Relaxed structures: MgCdHg2Se4

A uniaxial stress strained MgCdHg2Se4 along [100]. Positive strain is tensile. Indices refer to the conventional cell of the ordered crystal (I-42m). On the tetragonal axes of the simpler crystal in which Mg and Cd aren't told apart, [100] is of the type <110>. The atoms and the rest of the lattice relaxed, so that the only stress is the imposed one.

MgCdHg2Se4 (I-42m), relaxed in PBE0 (our DFT code):
{"group": "I-42m", "cell": {"a": 6.122, "c": 12.159}, "sites": [["Cd", "2b", 0, 0, 0.5], ["Hg", "4d", 0, 0.5, 0.25], ["Mg", "2a", 0, 0, 0], ["Se", "8i", 0.2447, 0.2447, 0.8786]]}

MgCdHg2Se4 (I-42m), relaxed in LDA (SIESTA):
{"group": "I-42m", "cell": {"a": 6.091, "c": 11.823}, "sites": [["Cd", "2b", 0, 0, 0.5], ["Hg", "4d", 0, 0.5, 0.25], ["Mg", "2a", 0, 0, 0], ["Se", "8i", 0.2463, 0.2463, 0.8787]]}

MgCdHg2Se4 (I-42m), -1.6% uniaxial strain along [100], relaxed in HSE06 (our DFT code):
{"group": "I222", "cell": {"a": 6.028, "b": 6.167, "c": 12.247}, "sites": [["Cd", "2c", 0, 0, 0.5], ["Hg", "4j", 0, 0.5, 0.2506], ["Mg", "2a", 0, 0, 0], ["Se", "8k", 0.2441, 0.2451, 0.8785]]}

MgCdHg2Se4 (I-42m), -1.6% uniaxial strain along [100], relaxed in PBEsol (our DFT code):
{"group": "I222", "cell": {"a": 5.989, "b": 6.129, "c": 12.154}, "sites": [["Cd", "2c", 0, 0, 0.5], ["Hg", "4j", 0, 0.5, 0.2509], ["Mg", "2a", 0, 0, 0], ["Se", "8k", 0.2452, 0.2467, 0.8784]]}

MgCdHg2Se4 (I-42m), -1.6% uniaxial strain along [100], relaxed in r2SCAN (our DFT code):
{"group": "I222", "cell": {"a": 6.029, "b": 6.168, "c": 12.234}, "sites": [["Cd", "2c", 0, 0, 0.5], ["Hg", "4j", 0, 0.5, 0.2507], ["Mg", "2a", 0, 0, 0], ["Se", "8k", 0.2439, 0.245, 0.8792]]}

MgCdHg2Se4 (I-42m), -1.6% uniaxial strain along [100], relaxed in PBE0 (our DFT code):
{"group": "I222", "cell": {"a": 6.024, "b": 6.163, "c": 12.24}, "sites": [["Cd", "2c", 0, 0, 0.5], ["Hg", "4j", 0, 0.5, 0.2506], ["Mg", "2a", 0, 0, 0], ["Se", "8k", 0.2442, 0.2451, 0.8785]]}

MgCdHg2Se4 (I-42m), -0.8% uniaxial strain along [100], relaxed in HSE06 (our DFT code):
{"group": "I222", "cell": {"a": 6.077, "b": 6.146, "c": 12.207}, "sites": [["Cd", "2c", 0, 0, 0.5], ["Hg", "4j", 0, 0.5, 0.2503], ["Mg", "2a", 0, 0, 0], ["Se", "8k", 0.2444, 0.2449, 0.8786]]}

MgCdHg2Se4 (I-42m), -0.8% uniaxial strain along [100], relaxed in PBEsol (our DFT code):
{"group": "I222", "cell": {"a": 6.038, "b": 6.108, "c": 12.113}, "sites": [["Cd", "2c", 0, 0, 0.5], ["Hg", "4j", 0, 0.5, 0.2505], ["Mg", "2a", 0, 0, 0], ["Se", "8k", 0.2456, 0.2463, 0.8784]]}

MgCdHg2Se4 (I-42m), -0.8% uniaxial strain along [100], relaxed in r2SCAN (our DFT code):
{"group": "I222", "cell": {"a": 6.078, "b": 6.147, "c": 12.192}, "sites": [["Cd", "2c", 0, 0, 0.5], ["Hg", "4j", 0, 0.5, 0.2504], ["Mg", "2a", 0, 0, 0], ["Se", "8k", 0.2442, 0.2448, 0.8792]]}

MgCdHg2Se4 (I-42m), -0.8% uniaxial strain along [100], relaxed in PBE0 (our DFT code):
{"group": "I222", "cell": {"a": 6.073, "b": 6.142, "c": 12.2}, "sites": [["Cd", "2c", 0, 0, 0.5], ["Hg", "4j", 0, 0.5, 0.2503], ["Mg", "2a", 0, 0, 0], ["Se", "8k", 0.2445, 0.2449, 0.8786]]}

MgCdHg2Se4 (I-42m), +0.8% uniaxial strain along [100], relaxed in HSE06 (our DFT code):
{"group": "I222", "cell": {"a": 6.106, "b": 6.175, "c": 12.126}, "sites": [["Cd", "2c", 0, 0, 0.5], ["Hg", "4j", 0, 0.5, 0.2503], ["Mg", "2a", 0, 0, 0], ["Se", "8k", 0.2445, 0.2449, 0.1214]]}

MgCdHg2Se4 (I-42m), +0.8% uniaxial strain along [100], relaxed in PBEsol (our DFT code):
{"group": "I222", "cell": {"a": 6.066, "b": 6.135, "c": 12.031}, "sites": [["Cd", "2c", 0, 0, 0.5], ["Hg", "4j", 0, 0.5, 0.2505], ["Mg", "2a", 0, 0, 0], ["Se", "8k", 0.2457, 0.2464, 0.1215]]}

MgCdHg2Se4 (I-42m), +0.8% uniaxial strain along [100], relaxed in r2SCAN (our DFT code):
{"group": "I222", "cell": {"a": 6.106, "b": 6.176, "c": 12.108}, "sites": [["Cd", "2c", 0, 0, 0.5], ["Hg", "4j", 0, 0.5, 0.2503], ["Mg", "2a", 0, 0, 0], ["Se", "8k", 0.2443, 0.2448, 0.1207]]}

MgCdHg2Se4 (I-42m), +0.8% uniaxial strain along [100], relaxed in PBE0 (our DFT code):
{"group": "I222", "cell": {"a": 6.102, "b": 6.171, "c": 12.119}, "sites": [["Cd", "2c", 0, 0, 0.5], ["Hg", "4j", 0, 0.5, 0.2503], ["Mg", "2a", 0, 0, 0], ["Se", "8k", 0.2445, 0.245, 0.1214]]}

MgCdHg2Se4 (I-42m), +1.6% uniaxial strain along [100], relaxed in HSE06 (our DFT code):
{"group": "I222", "cell": {"a": 6.086, "b": 6.224, "c": 12.086}, "sites": [["Cd", "2c", 0, 0, 0.5], ["Hg", "4j", 0, 0.5, 0.2506], ["Mg", "2a", 0, 0, 0], ["Se", "8k", 0.2443, 0.2452, 0.1214]]}

MgCdHg2Se4 (I-42m), +1.6% uniaxial strain along [100], relaxed in PBEsol (our DFT code):
{"group": "I222", "cell": {"a": 6.045, "b": 6.184, "c": 11.99}, "sites": [["Cd", "2c", 0, 0, 0.5], ["Hg", "4j", 0, 0.5, 0.2509], ["Mg", "2a", 0, 0, 0], ["Se", "8k", 0.2454, 0.2467, 0.1215]]}

MgCdHg2Se4 (I-42m), +1.6% uniaxial strain along [100], relaxed in r2SCAN (our DFT code):
{"group": "I222", "cell": {"a": 6.086, "b": 6.225, "c": 12.067}, "sites": [["Cd", "2c", 0, 0, 0.5], ["Hg", "4j", 0, 0.5, 0.2507], ["Mg", "2a", 0, 0, 0], ["Se", "8k", 0.2441, 0.2451, 0.1207]]}

MgCdHg2Se4 (I-42m), +1.6% uniaxial strain along [100], relaxed in PBE0 (our DFT code):
{"group": "I222", "cell": {"a": 6.082, "b": 6.22, "c": 12.079}, "sites": [["Cd", "2c", 0, 0, 0.5], ["Hg", "4j", 0, 0.5, 0.2506], ["Mg", "2a", 0, 0, 0], ["Se", "8k", 0.2443, 0.2452, 0.1214]]}

MgCdHg2Se4 (I-42m), +1.6% uniaxial strain along [100], relaxed in LDA (SIESTA):
{"group": "I222", "cell": {"a": 6.047, "b": 6.189, "c": 11.735}, "sites": [["Cd", "2c", 0, 0, 0.5], ["Hg", "4j", 0, 0.5, 0.2521], ["Mg", "2a", 0, 0, 0], ["Se", "8k", 0.245, 0.2478, 0.1213]]}

MgCdHg2Se4 (I-42m), +1.6% uniaxial strain along [100], other dimensions held, relaxed in HSE06 (our DFT code):
{"group": "I222", "cell": {"a": 6.126, "b": 6.224, "c": 12.166}, "sites": [["Cd", "2c", 0, 0, 0.5], ["Hg", "4j", 0, 0.5, 0.2504], ["Mg", "2a", 0, 0, 0], ["Se", "8k", 0.2446, 0.2451, 0.1215]]}

MgCdHg2Se4 (I-42m), +1.6% uniaxial strain along [100], other dimensions held, relaxed in PBEsol (our DFT code):
{"group": "I222", "cell": {"a": 6.087, "b": 6.184, "c": 12.072}, "sites": [["Cd", "2c", 0, 0, 0.5], ["Hg", "4j", 0, 0.5, 0.2506], ["Mg", "2a", 0, 0, 0], ["Se", "8k", 0.2458, 0.2466, 0.1216]]}

MgCdHg2Se4 (I-42m), +1.6% uniaxial strain along [100], other dimensions held, relaxed in r2SCAN (our DFT code):
{"group": "I222", "cell": {"a": 6.127, "b": 6.225, "c": 12.15}, "sites": [["Cd", "2c", 0, 0, 0.5], ["Hg", "4j", 0, 0.5, 0.2504], ["Mg", "2a", 0, 0, 0], ["Se", "8k", 0.2444, 0.245, 0.1208]]}

MgCdHg2Se4 (I-42m), +1.6% uniaxial strain along [100], other dimensions held, relaxed in PBE0 (our DFT code):
{"group": "I222", "cell": {"a": 6.122, "b": 6.22, "c": 12.159}, "sites": [["Cd", "2c", 0, 0, 0.5], ["Hg", "4j", 0, 0.5, 0.2504], ["Mg", "2a", 0, 0, 0], ["Se", "8k", 0.2446, 0.2452, 0.1215]]}
